Relaxed structures: HfTi3O8

In HfTi3O8, a fraction x of the Ti atoms was replaced by Ge. Every composition used one cell of 12 atoms with 3 of these sites, and the atoms and the lattice relaxed.

HfTi2GeO8 (Pm), relaxed in PBEsol (GPAW):
{"group": "Pm", "cell": {"a": 5.952, "b": 3.772, "c": 9.066, "beta": 91.49}, "sites": [["Ge", "1a", 0.4796, 0, 0.1298], ["Hf", "1a", 0.9916, 0, 0.3552], ["O", "1a", 0.2054, 0, 0.197], ["O", "1a", 0.5137, 0, 0.9261], ["O", "1a", 0.6917, 0, 0.2702], ["O", "1a", 0.9777, 0, 0.5917], ["O", "1b", 0.0539, 0.5, 0.4258], ["O", "1b", 0.2754, 0.5, 0.7436], ["O", "1b", 0.5026, 0.5, 0.0839], ["O", "1b", 0.7749, 0.5, 0.7669], ["Ti", "1b", 0.0129, 0.5, 0.6426], ["Ti", "1b", 0.5206, 0.5, 0.8673]]}

HfTiGe2O8 (Pm), relaxed in PBEsol (GPAW):
{"group": "Pm", "cell": {"a": 6.04, "b": 3.785, "c": 8.95, "beta": 90.04}, "sites": [["Ge", "1a", 0.4951, 0, 0.1257], ["Ge", "1b", 0.0048, 0.5, 0.648], ["Hf", "1a", 0.9957, 0, 0.3601], ["O", "1a", 0.0022, 0, 0.6007], ["O", "1a", 0.2479, 0, 0.2299], ["O", "1a", 0.5019, 0, 0.9195], ["O", "1a", 0.7312, 0, 0.2415], ["O", "1b", 0.0008, 0.5, 0.4398], ["O", "1b", 0.2614, 0.5, 0.7444], ["O", "1b", 0.4982, 0.5, 0.0788], ["O", "1b", 0.7561, 0.5, 0.7531], ["Ti", "1b", 0.5046, 0.5, 0.8585]]}
